Relaxed structures: BiAlO3

Biaxial strain was applied to BiAlO3 in the (0001) plane. Positive strain is tensile. Indices refer to the conventional cell of the ordered crystal (R3c). The atoms and the rest of the lattice relaxed, so that the only stress is the imposed one.

BiAlO3 (R3c), -2% biaxial strain in the (0001) plane, relaxed in PBEsol (ABINIT):
{"group": "R3c", "cell": {"a": 5.253, "c": 13.36}, "sites": [["Al", "6a", 0, 0, 0.2798], ["Bi", "6a", 0, 0, 0.0083], ["O", "18b", 0.0088, 0.4631, 0.0385]]}

BiAlO3 (R3c), -1% biaxial strain in the (0001) plane, relaxed in PBEsol (ABINIT):
{"group": "R3c", "cell": {"a": 5.306, "c": 13.295}, "sites": [["Al", "6a", 0, 0, 0.2206], ["Bi", "6a", 0, 0, 0.4918], ["O", "18b", 0.1274, 0.3427, 0.2947]]}

BiAlO3 (R3c), +1% biaxial strain in the (0001) plane, relaxed in PBEsol (ABINIT):
{"group": "R3c", "cell": {"a": 5.413, "c": 13.172}, "sites": [["Al", "6a", 0, 0, 0.2785], ["Bi", "6a", 0, 0, 0.0077], ["O", "18b", 0.0106, 0.4569, 0.0391]]}

BiAlO3 (R3c), +2% biaxial strain in the (0001) plane, relaxed in PBEsol (ABINIT):
{"group": "R3c", "cell": {"a": 5.467, "c": 13.118}, "sites": [["Al", "6a", 0, 0, 0.2781], ["Bi", "6a", 0, 0, 0.0073], ["O", "18b", 0.0113, 0.4557, 0.0394]]}

BiAlO3 (R3c), +2% biaxial strain in the (0001) plane, other dimensions held, relaxed in PBEsol (ABINIT):
{"group": "R3c", "cell": {"a": 5.467, "c": 13.23}, "sites": [["Al", "6a", 0, 0, 0.2781], ["Bi", "6a", 0, 0, 0.0058], ["O", "18b", 0.0114, 0.4573, 0.0399]]}
